Relaxed structures: PbSi5C3Ge3

In PbSi5C3Ge3, every Pb atom was replaced by Zr or Hf. Each began in the structure of PbSi5C3Ge3, and the atoms and the lattice relaxed within its symmetry.

PbSi5C3Ge3 (P3m1), unstable to distortion according to a learned potential, relaxed in PBEsol (Quantum ESPRESSO):
{"group": "P3m1", "cell": {"a": 3.068, "c": 22.778}, "sites": [["C", "1a", 0, 0, 0.6034], ["C", "1b", "1/3", "2/3", 0.8242], ["C", "1c", "2/3", "1/3", 0.714], ["Ge", "1a", 0, 0, 0.2062], ["Ge", "1b", "1/3", "2/3", 0.4667], ["Ge", "1c", "2/3", "1/3", 0.0049], ["Pb", "1a", 0, 0, 0.3388], ["Si", "1a", 0, 0, 0.6863], ["Si", "1b", "1/3", "2/3", 0.5757], ["Si", "1b", "1/3", "2/3", 0.9076], ["Si", "1c", "2/3", "1/3", 0.1216], ["Si", "1c", "2/3", "1/3", 0.7968]]}
